CrGe2Se2S (Immm)

This crystal was built from SnGe2Te3 (Immm; itself made from GeTe by substitution) by replacing Sn by Pb, then replacing Te by Se, then replacing Pb by Cr, then replacing 33.3% of the Se by S in an ordered pattern.

How was it computed?
We optimised the atoms and lattice with plane-wave r2SCAN in VASP, keeping the symmetry. For comparison we relaxed it with PBEsol (VASP) and the machine-learned potential PET-OMat-S.

Computing times, on virtual CPUs of a shared Intel Xeon server
Method | k-points | One run
r2SCAN (VASP) | 10×10×10 | not given
r2SCAN (GPAW) | 10×10×10 | 13 min on 8 CPUs
PBEsol (VASP) | 10×10×10 | not given
SCAN (VASP) | 10×10×10 | not given
PET-OMat-S | n/a | under 1 s on 1 CPU
One run is the wall time to compute the 6-atom cell from scratch, at fixed geometry with those k-points, plus any analysis of its bands, orbitals and charges, which differs between methods.

A machine-learned potential finds that this structure, once disturbed, distorts and gains at least 11 meV per atom. The formation energy's elemental references include the S8 molecule. The density of states is a broadened average over interpolated bands, and can be 20% or more from the value at the Fermi level itself. Bulk CrGe2Se2S was computed with parallel spins. At its relaxed geometry under PBEsol, one antiparallel start ends about 150 meV per magnetic atom higher, and no other order was tried.

Where are the atoms?
data_CrGe2Se2S
_symmetry_space_group_name_H-M 'Immm'
_symmetry_Int_Tables_number 71
_cell_length_a 3.832
_cell_length_b 5.485
_cell_length_c 11.546
_cell_angle_alpha 90
_cell_angle_beta 90
_cell_angle_gamma 90
loop_
_atom_site_label
_atom_site_fract_x
_atom_site_fract_y
_atom_site_fract_z
Ge1 0 0 0.3414
Cr1 0 0 0
S1 0 0.5 0
Se1 0.5 0 0.1571

What is known of its stability?
At 0 K, PET-OMat-S finds it unstable, with imaginary vibration at the zone centre (down to 76i cm⁻¹).

What does the calculation predict?
Formation energy (eV/atom): r2SCAN gives −0.305, PBEsol gives −0.216, PET-OMat-S gives −0.209
Spin moment per atom (μB): r2SCAN gives 0.67, PBEsol gives 0.67
Volume per atom (Å³): r2SCAN gives 20.23, PBEsol gives 19.47, PET-OMat-S gives 20.71
Density of states within 0.4 eV of E_F (states/eV per atom): r2SCAN gives 0.26, PBEsol gives 0.29

It has no band gap in r2SCAN, and the states at the Fermi level are mainly Cr d.